Relaxed structures: GaAl2B3Sb6

In GaAl2B3Sb6, every Al atom was replaced by Sc or In. Each began in the structure of GaAl2B3Sb6, and the atoms and the lattice relaxed within its symmetry.

GaAl2B3Sb6 (P3m1), relaxed in PBEsol:
{"group": "P3m1", "cell": {"a": 3.969, "c": 20.25}, "sites": [["Al", "1c", "2/3", "1/3", 0.5014], ["Al", "1c", "2/3", "1/3", 0.8368], ["B", "1b", "1/3", "2/3", 0.0062], ["B", "1b", "1/3", "2/3", 0.6706], ["B", "1c", "2/3", "1/3", 0.1534], ["Ga", "1b", "1/3", "2/3", 0.317], ["Sb", "1b", "1/3", "2/3", 0.1873], ["Sb", "1b", "1/3", "2/3", 0.5577], ["Sb", "1b", "1/3", "2/3", 0.8932], ["Sb", "1c", "2/3", "1/3", 0.0401], ["Sb", "1c", "2/3", "1/3", 0.3714], ["Sb", "1c", "2/3", "1/3", 0.7049]]}

GaSc2B3Sb6 (P3m1), unstable to distortion according to a learned potential, relaxed in PBEsol:
{"group": "P3m1", "cell": {"a": 3.644, "c": 23.261}, "sites": [["B", "1b", "1/3", "2/3", 0.0162], ["B", "1b", "1/3", "2/3", 0.6694], ["B", "1c", "2/3", "1/3", 0.1476], ["Ga", "1b", "1/3", "2/3", 0.2951], ["Sb", "1b", "1/3", "2/3", 0.1809], ["Sb", "1b", "1/3", "2/3", 0.5739], ["Sb", "1b", "1/3", "2/3", 0.92], ["Sb", "1c", "2/3", "1/3", 0.0496], ["Sb", "1c", "2/3", "1/3", 0.364], ["Sb", "1c", "2/3", "1/3", 0.7054], ["Sc", "1c", "2/3", "1/3", 0.486], ["Sc", "1c", "2/3", "1/3", 0.8318]]}

GaIn2B3Sb6 (P3m1), unstable to distortion according to a learned potential, relaxed in PBEsol:
{"group": "P3m1", "cell": {"a": 4.014, "c": 20.942}, "sites": [["B", "1b", "1/3", "2/3", 0.0125], ["B", "1b", "1/3", "2/3", 0.6709], ["B", "1c", "2/3", "1/3", 0.154], ["Ga", "1b", "1/3", "2/3", 0.3114], ["In", "1c", "2/3", "1/3", 0.4943], ["In", "1c", "2/3", "1/3", 0.836], ["Sb", "1b", "1/3", "2/3", 0.1855], ["Sb", "1b", "1/3", "2/3", 0.5623], ["Sb", "1b", "1/3", "2/3", 0.9038], ["Sb", "1c", "2/3", "1/3", 0.0446], ["Sb", "1c", "2/3", "1/3", 0.3624], ["Sb", "1c", "2/3", "1/3", 0.7023]]}

GaSc2B3Sb6 (P3m1), held on the lattice of GaAl2B3Sb6, relaxed in r2SCAN:
{"group": "P3m1", "cell": {"a": 4.004, "c": 20.29}, "sites": [["B", "1b", "1/3", "2/3", 0.0153], ["B", "1b", "1/3", "2/3", 0.6701], ["B", "1c", "2/3", "1/3", 0.1556], ["Ga", "1b", "1/3", "2/3", 0.31], ["Sb", "1b", "1/3", "2/3", 0.1856], ["Sb", "1b", "1/3", "2/3", 0.5608], ["Sb", "1b", "1/3", "2/3", 0.9062], ["Sb", "1c", "2/3", "1/3", 0.0455], ["Sb", "1c", "2/3", "1/3", 0.3581], ["Sb", "1c", "2/3", "1/3", 0.7016], ["Sc", "1c", "2/3", "1/3", 0.4928], ["Sc", "1c", "2/3", "1/3", 0.8384]]}

GaSc2B3Sb6 (P3m1), held on the lattice of GaAl2B3Sb6, relaxed in PBEsol:
{"group": "P3m1", "cell": {"a": 3.968, "c": 20.257}, "sites": [["B", "1b", "1/3", "2/3", 0.0159], ["B", "1b", "1/3", "2/3", 0.6712], ["B", "1c", "2/3", "1/3", 0.1552], ["Ga", "1b", "1/3", "2/3", 0.3082], ["Sb", "1b", "1/3", "2/3", 0.1841], ["Sb", "1b", "1/3", "2/3", 0.5621], ["Sb", "1b", "1/3", "2/3", 0.9071], ["Sb", "1c", "2/3", "1/3", 0.0451], ["Sb", "1c", "2/3", "1/3", 0.3587], ["Sb", "1c", "2/3", "1/3", 0.7017], ["Sc", "1c", "2/3", "1/3", 0.4928], ["Sc", "1c", "2/3", "1/3", 0.838]]}
